Relaxed structures: Ca2LaSe3

In Ca2LaSe3, every La atom was replaced by Sc, Ce or Er. Each began in the structure of Ca2LaSe3, and the atoms and the lattice relaxed within its symmetry.

Ca2LaSe3 (Immm), relaxed in PBEsol (VASP):
{"group": "Immm", "cell": {"a": 4.171, "b": 5.933, "c": 12.586}, "sites": [["Ca", "4i", 0, 0, 0.3334], ["La", "2a", 0, 0, 0], ["Se", "2d", 0, 0.5, 0], ["Se", "4j", 0, 0.5, 0.3281]]}

Ca2LaSe3 (Immm), relaxed in rVV10 (our DFT code):
{"group": "Immm", "cell": {"a": 4.239, "b": 6.038, "c": 12.811}, "sites": [["Ca", "4i", 0, 0, 0.3334], ["La", "2a", 0, 0, 0], ["Se", "2d", 0, 0.5, 0], ["Se", "4j", 0, 0.5, 0.3269]]}

Ca2LaSe3 (Immm), relaxed in MS-PBEl (VASP):
{"group": "Immm", "cell": {"a": 4.248, "b": 6.045, "c": 12.861}, "sites": [["Ca", "4i", 0, 0, 0.3326], ["La", "2a", 0, 0, 0], ["Se", "2d", 0, 0.5, 0], ["Se", "4j", 0, 0.5, 0.3292]]}

Ca2LaSe3 (Immm), relaxed in r2SCAN+SOC (our DFT code):
{"group": "Immm", "cell": {"a": 4.216, "b": 6.005, "c": 12.753}, "sites": [["Ca", "4i", 0, 0, 0.3331], ["La", "2a", 0, 0, 0], ["Se", "2d", 0, 0.5, 0], ["Se", "4j", 0, 0.5, 0.3275]]}

Ca2LaSe3 (Immm), relaxed in HSE06 (our DFT code):
{"group": "Immm", "cell": {"a": 4.206, "b": 5.999, "c": 12.753}, "sites": [["Ca", "4i", 0, 0, 0.333], ["La", "2a", 0, 0, 0], ["Se", "2d", 0, 0.5, 0], ["Se", "4j", 0, 0.5, 0.3278]]}

Ca2LaSe3 (Immm), relaxed in LDA (CP2K):
{"group": "Immm", "cell": {"a": 4.134, "b": 5.893, "c": 12.493}, "sites": [["Ca", "4i", 0, 0, 0.3336], ["La", "2a", 0, 0, 0], ["Se", "2d", 0, 0.5, 0], ["Se", "4j", 0, 0.5, 0.3267]]}

Ca2ScSe3 (Immm), relaxed in PBEsol (VASP):
{"group": "Immm", "cell": {"a": 3.996, "b": 5.697, "c": 12.133}, "sites": [["Ca", "4i", 0, 0, 0.3306], ["Sc", "2a", 0, 0, 0], ["Se", "2d", 0, 0.5, 0], ["Se", "4j", 0, 0.5, 0.3442]]}

Ca2ScSe3 (Immm), relaxed in rVV10 (our DFT code):
{"group": "Immm", "cell": {"a": 4.07, "b": 5.797, "c": 12.324}, "sites": [["Ca", "4i", 0, 0, 0.3309], ["Sc", "2a", 0, 0, 0], ["Se", "2d", 0, 0.5, 0], ["Se", "4j", 0, 0.5, 0.3433]]}

Ca2ScSe3 (Immm), relaxed in MS-PBEl (VASP):
{"group": "Immm", "cell": {"a": 4.091, "b": 5.83, "c": 12.381}, "sites": [["Ca", "4i", 0, 0, 0.3305], ["Sc", "2a", 0, 0, 0], ["Se", "2d", 0, 0.5, 0], ["Se", "4j", 0, 0.5, 0.3446]]}

Ca2ScSe3 (Immm), relaxed in r2SCAN+SOC (our DFT code):
{"group": "Immm", "cell": {"a": 4.043, "b": 5.763, "c": 12.256}, "sites": [["Ca", "4i", 0, 0, 0.3309], ["Sc", "2a", 0, 0, 0], ["Se", "2d", 0, 0.5, 0], ["Se", "4j", 0, 0.5, 0.3438]]}

Ca2ScSe3 (Immm), relaxed in HSE06 (our DFT code):
{"group": "Immm", "cell": {"a": 4.036, "b": 5.758, "c": 12.239}, "sites": [["Ca", "4i", 0, 0, 0.3304], ["Sc", "2a", 0, 0, 0], ["Se", "2d", 0, 0.5, 0], ["Se", "4j", 0, 0.5, 0.3446]]}

Ca2ScSe3 (Immm), relaxed in LDA (CP2K):
{"group": "Immm", "cell": {"a": 3.959, "b": 5.639, "c": 12.001}, "sites": [["Ca", "4i", 0, 0, 0.3306], ["Sc", "2a", 0, 0, 0], ["Se", "2d", 0, 0.5, 0], ["Se", "4j", 0, 0.5, 0.3439]]}

Ca2ScSe3 (Immm), held on the lattice of Ca2LaSe3, relaxed in r2SCAN (our DFT code):
{"group": "Immm", "cell": {"a": 4.216, "b": 6.007, "c": 12.755}, "sites": [["Ca", "4i", 0, 0, 0.3325], ["Sc", "2a", 0, 0, 0], ["Se", "2d", 0, 0.5, 0], ["Se", "4j", 0, 0.5, 0.345]]}

Ca2ScSe3 (Immm), held on the lattice of Ca2LaSe3, relaxed in PBEsol (VASP):
{"group": "Immm", "cell": {"a": 4.171, "b": 5.933, "c": 12.586}, "sites": [["Ca", "4i", 0, 0, 0.332], ["Sc", "2a", 0, 0, 0], ["Se", "2d", 0, 0.5, 0], ["Se", "4j", 0, 0.5, 0.3457]]}

Ca2ScSe3 (Immm), held on the lattice of Ca2LaSe3, relaxed in rVV10 (our DFT code):
{"group": "Immm", "cell": {"a": 4.239, "b": 6.038, "c": 12.811}, "sites": [["Ca", "4i", 0, 0, 0.3323], ["Sc", "2a", 0, 0, 0], ["Se", "2d", 0, 0.5, 0], ["Se", "4j", 0, 0.5, 0.3445]]}

Ca2ScSe3 (Immm), held on the lattice of Ca2LaSe3, relaxed in MS-PBEl (VASP):
{"group": "Immm", "cell": {"a": 4.248, "b": 6.045, "c": 12.861}, "sites": [["Ca", "4i", 0, 0, 0.3319], ["Sc", "2a", 0, 0, 0], ["Se", "2d", 0, 0.5, 0], ["Se", "4j", 0, 0.5, 0.3456]]}

Ca2ScSe3 (Immm), held on the lattice of Ca2LaSe3, relaxed in r2SCAN+SOC (our DFT code):
{"group": "Immm", "cell": {"a": 4.216, "b": 6.005, "c": 12.753}, "sites": [["Ca", "4i", 0, 0, 0.3324], ["Sc", "2a", 0, 0, 0], ["Se", "2d", 0, 0.5, 0], ["Se", "4j", 0, 0.5, 0.3451]]}

Ca2ScSe3 (Immm), held on the lattice of Ca2LaSe3, relaxed in HSE06 (our DFT code):
{"group": "Immm", "cell": {"a": 4.206, "b": 5.999, "c": 12.753}, "sites": [["Ca", "4i", 0, 0, 0.3318], ["Sc", "2a", 0, 0, 0], ["Se", "2d", 0, 0.5, 0], ["Se", "4j", 0, 0.5, 0.3462]]}

Ca2ScSe3 (Immm), held on the lattice of Ca2LaSe3, relaxed in LDA (CP2K):
{"group": "Immm", "cell": {"a": 4.134, "b": 5.893, "c": 12.493}, "sites": [["Ca", "4i", 0, 0, 0.332], ["Sc", "2a", 0, 0, 0], ["Se", "2d", 0, 0.5, 0], ["Se", "4j", 0, 0.5, 0.3455]]}
